TaNb3V4Al4 (Pmm2)

This crystal was modelled from TaVAl (Imma) by replacing 75% of the Ta by Nb in an ordered pattern.

The geometry is from r2SCAN (our DFT code, 500 eV cutoff) under symmetry constraints. Single-point runs followed with optB86b-vdW (VASP). Values from PBEsol (our DFT code) and the machine-learned potential SevenNet-0 follow a separate relaxation.

Computing times, on virtual CPUs of a shared AMD EPYC server
Method | k-points | One run
r2SCAN (our DFT code) | 7×7×5 | 1.9 min on 1 CPU
PBEsol (our DFT code) | 7×7×5 | 72 s on 1 CPU
optB86b-vdW (VASP) | 7×7×5 | not given
r2SCAN+SOC (our DFT code) | 7×7×5 | 3.1 min on 2 CPUs
SevenNet-0 | n/a | under 1 s on 1 CPU
One run is the wall time to compute the 12-atom cell from scratch, at fixed geometry with those k-points, plus any analysis of its bands, orbitals and charges, which differs between methods.

The density of states is a broadened average over interpolated bands, and can be 20% or more from the value at the Fermi level itself.

The crystal is orthorhombic (Pmm2). Its primitive cell in fractional coordinates:
a, b, c = 4.932, 5.132, 7.355 Å; α, β, γ = 90°, 90°, 90°
Al 0 0.5002 0.0003
Al 0.5 0.9997 0.4997
Al 0 0.9998 0.0003
Al 0.5 0.5003 0.4997
V 0.7514 0.25 0.2508
V 0.2494 0.75 0.7495
V 0.7506 0.75 0.7495
V 0.2486 0.25 0.2508
Nb 0.5 0.75 0.1279
Nb 0 0.25 0.6259
Nb 0.5 0.25 0.8724
Ta 0 0.75 0.3731

Property | Method and value
Formation energy (eV/atom) | r2SCAN gives −0.250, PBEsol gives −0.190, SevenNet-0 gives −0.235
Volume per atom (Å³) | r2SCAN gives 15.51, PBEsol gives 15.21, SevenNet-0 gives 15.82
Bulk modulus (GPa) | PBEsol gives 173, SevenNet-0 gives 142
Density of states within 0.4 eV of E_F (states/eV per atom) | r2SCAN gives 0.81, PBEsol gives 0.87, optB86b-vdW gives 0.89
Shear modulus (GPa) | PBEsol gives 85, SevenNet-0 gives 51
Debye temperature from elasticity (K) | PBEsol gives 466, SevenNet-0 gives 366

It has no band gap in r2SCAN, and the states at the Fermi level are mainly V d and Nb d.

At 0 K, r2SCAN finds no imaginary vibration at the zone centre.